Relaxed structures: Pd15PtGe8Si8

A second Pt atom was put on Pd sites at different distances from the first, in Pt-doped Pd2GeSi. All runs used one cell of 32 atoms, in which the atoms and the lattice relaxed.

Pd15PtGe8Si8 (I4mm), relaxed in r2SCAN:
{"group": "I4mm", "cell": {"a": 9.742, "c": 10.11}, "sites": [["Ge", "8d", 0, 0.25, 0.5798], ["Ge", "8d", 0, 0.2503, 0.0809], ["Pd", "2a", 0, 0, 0.6681], ["Pd", "4b", 0, 0.5, 0.1697], ["Pd", "8c", 0.2485, 0.2485, 0.6698], ["Pd", "8d", 0, 0.2489, 0.8343], ["Pd", "8d", 0, 0.2512, 0.3335], ["Pt", "2a", 0, 0, 0.1656], ["Si", "2a", 0, 0, 0.4135], ["Si", "2a", 0, 0, 0.9159], ["Si", "4b", 0, 0.5, 0.4167], ["Si", "8c", 0.2495, 0.2495, 0.9178]]}

Pd15PtGe8Si8 (I4mm), relaxed in PBEsol:
{"group": "I4mm", "cell": {"a": 9.643, "c": 10.115}, "sites": [["Ge", "8d", 0, 0.2499, 0.5794], ["Ge", "8d", 0, 0.2508, 0.0802], ["Pd", "2a", 0, 0, 0.6697], ["Pd", "4b", 0, 0.5, 0.1708], ["Pd", "8c", 0.2487, 0.2487, 0.6708], ["Pd", "8d", 0, 0.2491, 0.8334], ["Pd", "8d", 0, 0.251, 0.3326], ["Pt", "2a", 0, 0, 0.1669], ["Si", "2a", 0, 0, 0.4145], ["Si", "2a", 0, 0, 0.9163], ["Si", "4b", 0, 0.5, 0.417], ["Si", "8c", 0.2496, 0.2496, 0.9178]]}

Pd7PtGe4Si4 (Cm), close pair, relaxed in r2SCAN:
{"group": "Cm", "cell": {"a": 14.042, "b": 9.748, "c": 9.751, "beta": 133.97}, "sites": [["Ge", "2a", 0.0797, 0.5, 0.0797], ["Ge", "2a", 0.0807, 0, 0.581], ["Ge", "2a", 0.0831, 0, 0.0828], ["Ge", "2a", 0.084, 0.5, 0.5839], ["Ge", "4b", 0.0789, 0.2504, 0.8286], ["Ge", "4b", 0.0801, 0.2506, 0.3305], ["Pd", "2a", 0.1673, 0.5, 0.9171], ["Pd", "2a", 0.1688, 0.5, 0.419], ["Pd", "2a", 0.1697, 0, 0.9188], ["Pd", "2a", 0.3333, 0, 0.8347], ["Pd", "2a", 0.3341, 0.5, 0.333], ["Pd", "2a", 0.3361, 0.5, 0.8372], ["Pd", "4b", 0.1688, 0.2518, 0.6704], ["Pd", "4b", 0.1698, 0.2522, 0.1683], ["Pd", "4b", 0.3329, 0.2532, 0.585], ["Pd", "4b", 0.3338, 0.2532, 0.0817], ["Pt", "2a", 0.1656, 0, 0.4165], ["Pt", "2a", 0.3374, 0, 0.336], ["Si", "2a", 0.4128, 0, 0.661], ["Si", "2a", 0.4159, 0, 0.1675], ["Si", "2a", 0.4162, 0.5, 0.1669], ["Si", "2a", 0.417, 0.5, 0.6664], ["Si", "4b", 0.4167, 0.2487, 0.4162], ["Si", "4b", 0.418, 0.2499, 0.9186]]}

Pd7PtGe4Si4 (Cm), close pair, relaxed in PBEsol:
{"group": "Cm", "cell": {"a": 13.982, "b": 9.653, "c": 9.655, "beta": 133.67}, "sites": [["Ge", "2a", 0.0793, 0.5, 0.0792], ["Ge", "2a", 0.0801, 0, 0.5808], ["Ge", "2a", 0.0817, 0, 0.081], ["Ge", "2a", 0.0833, 0.5, 0.5835], ["Ge", "4b", 0.0787, 0.2504, 0.8284], ["Ge", "4b", 0.0796, 0.251, 0.3299], ["Pd", "2a", 0.169, 0.5, 0.919], ["Pd", "2a", 0.17, 0.5, 0.4202], ["Pd", "2a", 0.1707, 0, 0.92], ["Pd", "2a", 0.3325, 0, 0.8336], ["Pd", "2a", 0.3331, 0.5, 0.3324], ["Pd", "2a", 0.3346, 0.5, 0.8355], ["Pd", "4b", 0.17, 0.2514, 0.6713], ["Pd", "4b", 0.1707, 0.2519, 0.1694], ["Pd", "4b", 0.3322, 0.2526, 0.5839], ["Pd", "4b", 0.3329, 0.2526, 0.0811], ["Pt", "2a", 0.1669, 0, 0.4177], ["Pt", "2a", 0.3364, 0, 0.3352], ["Si", "2a", 0.4139, 0, 0.6628], ["Si", "2a", 0.4163, 0, 0.1673], ["Si", "2a", 0.4165, 0.5, 0.1671], ["Si", "2a", 0.4172, 0.5, 0.6667], ["Si", "4b", 0.417, 0.2492, 0.4166], ["Si", "4b", 0.418, 0.2499, 0.9184]]}

Pd7PtGe4Si4 (Fmm2), middle pair, relaxed in r2SCAN:
{"group": "Fmm2", "cell": {"a": 13.786, "b": 13.816, "c": 10.09}, "sites": [["Ge", "8d", 0.1247, 0, 0.0431], ["Ge", "8d", 0.1251, 0, 0.5455], ["Ge", "16e", 0.1253, 0.2497, 0.5444], ["Pd", "8c", 0, 0.1234, 0.4565], ["Pd", "8d", 0.1237, 0, 0.2899], ["Pd", "8d", 0.126, 0, 0.7917], ["Pd", "16e", 0.1252, 0.2487, 0.2909], ["Pd", "16e", 0.2485, 0.1248, 0.4548], ["Pt", "8c", 0, 0.127, 0.959], ["Si", "8c", 0, 0.1246, 0.2084], ["Si", "8c", 0, 0.1257, 0.7107], ["Si", "16e", 0.2495, 0.1248, 0.2074]]}

Pd7PtGe4Si4 (Fmm2), middle pair, relaxed in PBEsol:
{"group": "Fmm2", "cell": {"a": 13.649, "b": 13.674, "c": 10.102}, "sites": [["Ge", "8d", 0.1248, 0, 0.5458], ["Ge", "8d", 0.1251, 0, 0.044], ["Ge", "16e", 0.1257, 0.2495, 0.545], ["Pd", "8c", 0, 0.1239, 0.455], ["Pd", "8d", 0.1238, 0, 0.291], ["Pd", "8d", 0.1256, 0, 0.7925], ["Pd", "16e", 0.1254, 0.249, 0.2918], ["Pd", "16e", 0.2487, 0.1246, 0.4538], ["Pt", "8c", 0, 0.1269, 0.9577], ["Si", "8c", 0, 0.1249, 0.2082], ["Si", "8c", 0, 0.1257, 0.7099], ["Si", "16e", 0.2496, 0.1247, 0.2074]]}

Pd7PtGe4Si4 (Cm), far pair, relaxed in r2SCAN:
{"group": "Cm", "cell": {"a": 14.041, "b": 9.751, "c": 9.75, "beta": 133.98}, "sites": [["Ge", "2a", 0.165, 0, 0.6646], ["Ge", "2a", 0.1678, 0.5, 0.1677], ["Ge", "2a", 0.1693, 0, 0.1694], ["Ge", "2a", 0.1703, 0.5, 0.6702], ["Ge", "4b", 0.1699, 0.2501, 0.9197], ["Ge", "4b", 0.1711, 0.2496, 0.4216], ["Pd", "2a", 0.0802, 0.5, 0.8293], ["Pd", "2a", 0.0812, 0, 0.3313], ["Pd", "2a", 0.0819, 0.5, 0.3325], ["Pd", "2a", 0.4146, 0.5, 0.413], ["Pd", "2a", 0.416, 0, 0.4146], ["Pd", "2a", 0.4169, 0.5, 0.9179], ["Pd", "4b", 0.0801, 0.2508, 0.0819], ["Pd", "4b", 0.0812, 0.2513, 0.5797], ["Pd", "4b", 0.4163, 0.251, 0.1686], ["Pd", "4b", 0.4172, 0.2508, 0.6651], ["Pt", "2a", 0.0854, 0, 0.835], ["Pt", "2a", 0.4116, 0, 0.9126], ["Si", "2a", 0.333, 0.5, 0.0822], ["Si", "2a", 0.3341, 0, 0.586], ["Si", "2a", 0.335, 0, 0.0832], ["Si", "2a", 0.3362, 0.5, 0.5867], ["Si", "4b", 0.3319, 0.2488, 0.3315], ["Si", "4b", 0.3332, 0.2479, 0.8338]]}

Pd7PtGe4Si4 (Cm), far pair, relaxed in PBEsol:
{"group": "Cm", "cell": {"a": 13.98, "b": 9.655, "c": 9.655, "beta": 133.67}, "sites": [["Ge", "2a", 0.1659, 0, 0.6651], ["Ge", "2a", 0.1689, 0.5, 0.169], ["Ge", "2a", 0.1699, 0, 0.1707], ["Ge", "2a", 0.1707, 0.5, 0.6706], ["Ge", "4b", 0.1704, 0.2506, 0.9201], ["Ge", "4b", 0.1713, 0.2498, 0.4216], ["Pd", "2a", 0.0791, 0.5, 0.8286], ["Pd", "2a", 0.0799, 0, 0.3301], ["Pd", "2a", 0.0803, 0.5, 0.3309], ["Pd", "2a", 0.416, 0.5, 0.4149], ["Pd", "2a", 0.4169, 0, 0.416], ["Pd", "2a", 0.4176, 0.5, 0.9186], ["Pd", "4b", 0.0792, 0.2507, 0.0806], ["Pd", "4b", 0.08, 0.2512, 0.5787], ["Pd", "4b", 0.4171, 0.2509, 0.1689], ["Pd", "4b", 0.4179, 0.2507, 0.6661], ["Pt", "2a", 0.084, 0, 0.8339], ["Pt", "2a", 0.4128, 0, 0.9137], ["Si", "2a", 0.3328, 0.5, 0.0822], ["Si", "2a", 0.3337, 0, 0.5848], ["Si", "2a", 0.3344, 0, 0.0833], ["Si", "2a", 0.3353, 0.5, 0.5858], ["Si", "4b", 0.3319, 0.2491, 0.3315], ["Si", "4b", 0.3329, 0.2487, 0.8333]]}
